Computed properties of SnGe2S2O4 (P1)

SnGe2S2O4 was built from SnGe2O6 (C2; itself made from GeO2 by substitution) by replacing 33.3% of the O by S in an ordered pattern.

Method
VASP relaxed the cell in r2SCAN, with PBE PAW potentials (O, S, Ge_d, Sn_d), a 520 eV cutoff, Gaussian smearing of 0.02 eV. That geometry also served for the hybrid HSE06@PBE (GPAW). A copy was also relaxed with PBEsol (GPAW).

Computing times, on virtual CPUs of a shared server
Method | k-points | One run
r2SCAN (VASP) | 6×6×5 | not given
r2SCAN (GPAW) | 6×6×5 | 14 min on 8 CPUs
PBEsol (GPAW) | 6×6×5 | 5.1 min on 8 CPUs
HSE06@PBE (GPAW) | 4×4×3 | 10 min on 4 CPUs
One run is the wall time to compute the 9-atom cell from scratch, at fixed geometry with those k-points, plus any analysis of its bands, orbitals and charges, which differs between methods.

The formation energy's elemental references include the S8 molecule.

Structure
{"space_group": "P1 (No. 1)", "abc_angstrom": [4.962, 5.909, 5.997], "angles": [89.47, 89.63, 66.18], "sites": [["O", "1a", 0.2095, 0.175, 0.7971], ["O", "1a", 0.6341, 0.315, 0.1039], ["O", "1a", 0.1441, 0.4552, 0.3871], ["S", "1a", 0.3499, 0.9019, 0.317], ["O", "1a", 0.6678, 0.4025, 0.5872], ["S", "1a", 0.9903, 0.7722, 0.8225], ["Ge", "1a", 0.9915, 0.4414, 0.6533], ["Ge", "1a", 0.4692, 0.5015, 0.3326], ["Sn", "1a", 0.5434, 0.0353, 0.9992]]}

Stability
At 0 K, the machine-learned potential MACE-MPA-0+D3(BJ) finds no imaginary vibration in a supercell of 72 atoms.

Properties
Property | Method and value
Band gap (eV) | r2SCAN gives 2.23, HSE06@PBE gives 2.94, PBEsol gives 1.63
Formation energy (eV/atom) | r2SCAN gives −1.233, PBEsol gives −1.118
Volume per atom (Å³) | r2SCAN gives 17.87, PBEsol gives 17.55
Harmonic-mean electron mass (m_e) | r2SCAN gives 0.366, PBEsol gives 0.320

In r2SCAN the gap is indirect; the valence edge is mainly S p.